Relaxed structures: SnGe3O8

In SnGe3O8, every Sn atom was replaced by Si, Ti or Hf. Each began in the structure of SnGe3O8, and the atoms and the lattice relaxed within its symmetry.

SnGe3O8 (C2/m), relaxed in r2SCAN:
{"group": "C2/m", "cell": {"a": 8.946, "b": 5.924, "c": 4.512, "beta": 90.82}, "sites": [["Ge", "2a", 0, 0, 0], ["Ge", "4f", 0.25, 0.25, 0.5], ["O", "4i", 0.1524, 0.5, 0.6667], ["O", "4i", 0.1567, 0, 0.7038], ["O", "8j", 0.1009, 0.2331, 0.1991], ["Sn", "2b", 0, 0.5, 0]]}

SiGe3O8 (C2/m), relaxed in r2SCAN:
{"group": "C2/m", "cell": {"a": 8.691, "b": 5.644, "c": 4.359, "beta": 90.19}, "sites": [["Ge", "2a", 0, 0, 0], ["Ge", "4f", 0.25, 0.25, 0.5], ["O", "4i", 0.1491, 0, 0.3131], ["O", "4i", 0.1516, 0.5, 0.2929], ["O", "8j", 0.0951, 0.2618, 0.8108], ["Si", "2b", 0, 0.5, 0]]}

TiGe3O8 (C2/m), relaxed in r2SCAN:
{"group": "C2/m", "cell": {"a": 8.905, "b": 5.801, "c": 4.458, "beta": 90.23}, "sites": [["Ge", "2a", 0, 0, 0], ["Ge", "4f", 0.25, 0.25, 0.5], ["O", "4i", 0.1533, 0, 0.7005], ["O", "4i", 0.154, 0.5, 0.683], ["O", "8j", 0.0987, 0.2442, 0.197], ["Ti", "2b", 0, 0.5, 0]]}

TiGe3O8 (C2/m), relaxed in PBEsol:
{"group": "C2/m", "cell": {"a": 8.931, "b": 5.818, "c": 4.468, "beta": 90.18}, "sites": [["Ge", "2a", 0, 0, 0], ["Ge", "4f", 0.25, 0.25, 0.5], ["O", "4i", 0.1532, 0, 0.7004], ["O", "4i", 0.154, 0.5, 0.6842], ["O", "8j", 0.0983, 0.2457, 0.1965], ["Ti", "2b", 0, 0.5, 0]]}

HfGe3O8 (C2/m), relaxed in r2SCAN:
{"group": "C2/m", "cell": {"a": 8.967, "b": 5.972, "c": 4.526, "beta": 91.14}, "sites": [["Ge", "2a", 0, 0, 0], ["Ge", "4f", 0.25, 0.25, 0.5], ["Hf", "2b", 0, 0.5, 0], ["O", "4i", 0.1527, 0.5, 0.6631], ["O", "4i", 0.1573, 0, 0.7099], ["O", "8j", 0.101, 0.2313, 0.202]]}

TiGe3O8 (C2/m), held on the lattice of SnGe3O8, relaxed in r2SCAN:
{"group": "C2/m", "cell": {"a": 8.948, "b": 5.924, "c": 4.511, "beta": 90.83}, "sites": [["Ge", "2a", 0, 0, 0], ["Ge", "4f", 0.25, 0.25, 0.5], ["O", "4i", 0.1533, 0, 0.6988], ["O", "4i", 0.154, 0.5, 0.6812], ["O", "8j", 0.0984, 0.2442, 0.1949], ["Ti", "2b", 0, 0.5, 0]]}

TiGe3O8 (C2/m), held on the lattice of SnGe3O8, relaxed in PBEsol:
{"group": "C2/m", "cell": {"a": 8.976, "b": 5.951, "c": 4.528, "beta": 90.78}, "sites": [["Ge", "2a", 0, 0, 0], ["Ge", "4f", 0.25, 0.25, 0.5], ["O", "4i", 0.1532, 0, 0.6982], ["O", "4i", 0.154, 0.5, 0.6822], ["O", "8j", 0.098, 0.2458, 0.1939], ["Ti", "2b", 0, 0.5, 0]]}
